Crystal record: Mn2SbN (P-6m2)

This crystal was modelled from Mn2IrN (P-6m2) by replacing Ir by Sb.

How was it computed?
Our DFT code relaxed the cell in r2SCAN, with our DFT code's soft PAW datasets, plane waves to 500 eV, Gaussian smearing of 0.1 eV. That geometry also served for the hybrid HSE06 (our DFT code).

Computing times, on virtual CPUs of a shared Intel Xeon server
Method | k-points | One run
r2SCAN (our DFT code) | 17×17×6 | 3.4 min on 1 CPU
r2SCAN (VASP) | 17×17×6 | not given
r2SCAN+rVV10 (our DFT code) | 17×17×6 | 1.8 min on 1 CPU
TASK (VASP) | 17×17×6 | not given
HSE06 (our DFT code) | 14×14×5 | 81 s on 8 CPUs
HSEsol (our DFT code) | 9×9×3 | 1.7 min on 2 CPUs
HSE06 (VASP) | 9×9×3 | not given
PBEsol+DMFT (w2dynamics) | 24×24×10 | not given
One run is the wall time to compute the 4-atom cell from scratch, at fixed geometry with those k-points, plus any analysis of its bands, orbitals and charges, which differs between methods. DMFT's k-points and times are for primitive cells, which can have fewer atoms, and one run covers its bands and all the iterations of its loop.

A machine-learned potential finds that this structure, once disturbed, distorts and gains at least 247 meV per atom. r2SCAN tends to overstate a metal's moments. The formation energy's elemental references include antiferromagnetic fcc Mn. HSE06 tends to make a metal's bands too wide and its moments too large, so a GGA is often nearer to measurement. The density of states is a broadened average over interpolated bands, and can be 20% or more from the value at the Fermi level itself. Bulk Mn2SbN was computed with parallel spins. At its relaxed geometry under PBEsol, the lower of two antiparallel starts ends about 40 meV per magnetic atom lower, so the moment, gap and stability given are not the ground state's. That test may not hold for r2SCAN, which finds much larger moments.

Where are the atoms?
The crystal is hexagonal (P-6m2). Its primitive cell in POSCAR format:
Mn2SbN
1.0
3.1138 0 0
-1.5569 2.6967 0
0 0 7.1302
N Mn Sb
1 2 1
Direct
0.3333 0.6667 0.5
0 0 0.3263
0 0 0.6737
0.3333 0.6667 0

What does the calculation predict?
Property | Method and value
Formation energy (eV/atom) | r2SCAN gives 0.086
Spin moment per atom (μB) | r2SCAN gives 1.97, HSE06 gives 2.36
Volume per atom (Å³) | r2SCAN gives 14.97
Density of states at E_F (states/eV per atom) | r2SCAN gives 0.69, HSE06 gives 0.33

It has no band gap in r2SCAN. It has none in HSE06 either. PBEsol in our DFT code disagrees on the volume per atom, giving 12.34 Å³. BLYP in the program VASP disagrees on the density of states at E_F, giving 1.07 states/eV per atom. RPA@PBEsol in the program VASP has no result, as its orbitals don't keep the cell's spin state. Dynamical mean-field theory (PBEsol+DMFT in w2dynamics; U = 6.8 eV and J = 0.76 eV on Mn d; a static U of 6 eV on N p and 2 eV on Sb p) describes the paramagnet at 600 K. Such results depend on U and J, and some true Mott insulators stay metals. The paramagnet is a bad metal, in which d electrons of Mn scatter too strongly to form quasiparticles, so it has no mass enhancement. It has unscreened d moments of up to 3.9 μB.

What is known of its stability?
At 0 K, the machine-learned potential SevenNet-0 finds it unstable, with imaginary vibration at the zone centre (down to 203i cm⁻¹). In r2SCAN it is unstable against its elements.